Relaxed structures: GaAs

Films of GaAs with (110) faces were cut to different thicknesses. Each has the bulk's composition, and bare surfaces. The in-plane lattice was held at the bulk's, and all atoms relaxed.

The (110) surface of GaAs (F-43m), 4.1 Å film, relaxed in PBE (GPAW):
4
Lattice="4.0785 0 0 0 5.7679 0 0 0 15.0392" pbc="T T F"
As 0 1.658 6.248
Ga 2.039 2.668 7.232
Ga 0 5.551 7.807
As 2.039 4.542 8.791

The (110) surface of GaAs (F-43m), 10.2 Å film, relaxed in PBE (GPAW):
10
Lattice="4.0785 0 0 0 5.7679 0 0 0 21.157" pbc="T T F"
As 0 1.369 6.266
Ga 2.039 2.577 6.959
Ga 0 0.147 8.464
As 2.039 4.461 8.546
As 0 1.528 10.578
Ga 2.039 2.991 10.578
As 2.039 4.461 12.611
Ga 0 0.147 12.693
Ga 2.039 2.577 14.198
As 0 1.369 14.891

The (110) surface of GaAs (F-43m), 16.3 Å film, relaxed in PBE (GPAW):
16
Lattice="4.0785 0 0 0 5.7679 0 0 0 27.2747" pbc="T T F"
As 0 1.338 6.255
Ga 2.039 2.54 6.965
Ga 0 0.099 8.442
As 2.039 4.416 8.565
As 0 1.498 10.545
Ga 2.039 2.949 10.609
Ga 0 0.069 12.593
As 2.039 4.395 12.639
As 0 1.511 14.636
Ga 2.039 2.953 14.682
Ga 0 0.065 16.666
As 2.039 4.382 16.73
As 0 1.532 18.71
Ga 2.039 2.983 18.832
Ga 0 5.424 20.31
As 2.039 4.222 21.019

The (110) surface of GaAs (F-43m), 22.4 Å film, relaxed in PBE (GPAW):
22
Lattice="4.0785 0 0 0 5.7679 0 0 0 33.3925" pbc="T T F"
As 0 1.318 6.258
Ga 2.039 2.521 6.964
Ga 0 0.081 8.446
As 2.039 4.398 8.562
As 0 1.479 10.549
Ga 2.039 2.931 10.604
Ga 0 0.053 12.602
As 2.039 4.379 12.63
As 0 1.489 14.652
Ga 2.039 2.93 14.663
Ga 0 0.05 16.696
As 2.039 4.376 16.696
As 0 1.489 18.74
Ga 2.039 2.93 18.73
Ga 0 0.053 20.79
As 2.039 4.379 20.762
As 0 1.479 22.843
Ga 2.039 2.931 22.788
As 2.039 4.398 24.83
Ga 0 0.081 24.947
Ga 2.039 2.521 26.428
As 0 1.318 27.135
